Na9Sb2P (Immm)

Na9Sb2P was built from Na3As (Fm-3m) by replacing As by P, then replacing 66.7% of the P by Sb in an ordered pattern.

How was it computed?
PBEsol: plane-wave DFT (VASP), gave the structure
PBE0@PBE: hybrid DFT (GPAW), at the PBEsol geometry
PET-MAD-S 1.6: machine-learned potential, relaxed for itself
r2SCAN: meta-GGA DFT (VASP), at the PBEsol geometry

Computing times, on virtual CPUs of a shared server
Method | k-points | One run
PBEsol (VASP) | 5×5×5 | not given
r2SCAN (VASP) | 5×5×5 | not given
PBE0@PBE (GPAW) | 3×3×3 | 6.2 min on 4 CPUs
PET-MAD-S 1.6 | n/a | under 1 s on 1 CPU
One run is the wall time to compute the 12-atom cell from scratch, at fixed geometry with those k-points, plus any analysis of its bands, orbitals and charges, which differs between methods.

The formation energy's elemental references include orthorhombic P.

Where are the atoms?
Orthorhombic, Immm (No. 71), with a = 5.147 Å, b = 7.266 Å, c = 15.528 Å
Na 8l (0, 0.232, 0.3471), 4g (0, 0.280, 0), 2b (1/2, 0, 0), 4j (0, 1/2, 0.1927)
Sb 4i (0, 0, 0.1656)
P 2c (0, 0, 1/2)

What is known of its stability?
At 0 K, PBEsol finds no imaginary vibration at the zone centre, though PET-MAD-S 1.6 finds it unstable, with imaginary vibration in a supercell of 24 atoms (down to 34i cm⁻¹).

What does the calculation predict?
Property | Method and value
Band gap (eV) | PBEsol gives 0.48, PBE0@PBE gives 1.65, r2SCAN gives 1.15
Formation energy (eV/atom) | PBEsol gives −0.365, PET-MAD-S 1.6 gives −0.512
Volume per atom (Å³) | PBEsol gives 24.20, PET-MAD-S 1.6 gives 24.27
Bulk modulus (GPa) | PBEsol gives 23, PET-MAD-S 1.6 gives 22
Harmonic-mean electron mass (m_e) | PBEsol gives 0.060, r2SCAN gives 0.118
Shear modulus (GPa) | PBEsol gives 13, PET-MAD-S 1.6 gives 15
Debye temperature from elasticity (K) | PBEsol gives 253, PET-MAD-S 1.6 gives 268

In PBEsol the gap is direct in this ordered cell; the valence edge is mainly Sb p and P p; the conduction edge is mainly Na s and Sb s.